Relaxed structures: CuGaS2

One point defect at a time was put into CuGaS2: Cu vacancy; Cu interstitial; H interstitial. The perfect cell has 32 atoms. Its lattice was held, and the atoms relaxed.

A neutral Cu vacancy in CuGaS2 (I-42d), 32-atom cell, relaxed in PBEsol (GPAW):
{"group": "I-4", "cell": {"a": 7.509, "c": 21.102}, "sites": [["Cu", "2a", 0, 0, 0], ["Cu", "2c", 0, 0.5, 0.25], ["Cu", "2d", 0, 0.5, 0.75], ["Cu", "8g", 0.2437, 0.2496, 0.3768], ["Ga", "4e", 0, 0, 0.25], ["Ga", "4f", 0, 0.5, 0.0036], ["Ga", "8g", 0.2451, 0.7486, 0.3772], ["S", "8g", 0.0008, 0.2382, 0.4406], ["S", "8g", 0.0023, 0.7466, 0.687], ["S", "8g", 0.0043, 0.7467, 0.187], ["S", "8g", 0.0045, 0.2484, 0.9376]]}

A neutral Cu interstitial in CuGaS2 (I-42d), 32-atom cell, relaxed in PBEsol (GPAW):
33
Lattice="5.3098 -5.3098 0 5.3098 5.3098 0 -5.3098 0 10.5511" pbc="T T T"
Ga 2.655 -2.655 0.044
Cu 0 0 0.201
S 4.053 -1.302 1.282
S 6.567 1.302 1.282
S 1.329 1.362 1.37
S 3.981 3.948 1.37
Cu 5.308 -2.615 2.631
Ga 2.71 -0.001 2.631
Ga 7.91 0.001 2.631
Cu 5.311 2.615 2.631
S 3.93 -3.908 3.866
S 1.38 -1.402 3.866
S 6.633 -1.371 3.987
S 3.986 1.371 3.987
Ga 0 0 5.109
Cu 2.655 -2.655 5.259
Ga 5.31 0 5.279
Cu 2.655 2.655 5.314
S 1.409 -4.018 6.573
S -1.27 -1.332 6.587
S 3.9 -1.292 6.573
S 1.27 1.332 6.587
Ga 0.095 -2.684 7.913
Cu -2.669 -0.066 7.917
Cu 2.669 0.066 7.917
Ga -0.095 2.684 7.913
Cu 2.655 2.655 7.953
S 1.367 -1.278 9.22
S -1.367 1.278 9.22
S 4.087 1.247 9.309
S 1.222 4.063 9.309
Cu 0 0 10.487
Ga -2.655 2.655 10.549

A neutral H interstitial in CuGaS2 (I-42d), 32-atom cell, spin-polarized, relaxed in PBEsol (GPAW):
33
Lattice="5.3098 -5.3098 0 5.3098 5.3098 0 -5.3098 0 10.5511" pbc="T T T"
Ga 2.711 2.585 0.026
Ga 2.675 -2.678 0.069
Cu 0.003 -0.016 0.068
S 4.048 -1.332 1.348
S 1.33 1.295 1.355
S 6.606 1.295 1.355
S 4.048 3.922 1.361
Cu 5.312 -2.703 2.641
Ga 7.984 -0.041 2.64
Ga 2.711 0.005 2.683
Cu 5.294 2.574 2.715
S 1.385 -1.408 3.935
S 6.587 -1.342 3.929
S 4.013 -4.005 3.978
S 3.906 1.406 4.086
Cu 2.711 -2.663 5.28
Ga 0.114 -0.021 5.25
Ga 5.301 0.011 5.315
Cu 2.458 2.921 5.561
S 1.401 -3.97 6.59
S -1.13 -1.36 6.63
S 3.973 -1.36 6.63
H 1.612 3.95 6.63
S 1.401 1.251 6.67
Cu -2.852 -0.33 7.699
Ga -0.009 2.579 7.946
Ga 0.114 -2.699 8.01
Cu 2.711 -0.056 7.98
S -1.403 1.185 9.175
S 1.385 -1.311 9.325
S 4.013 1.286 9.282
S 1.278 3.933 9.331
Cu -0.016 0.017 10.546
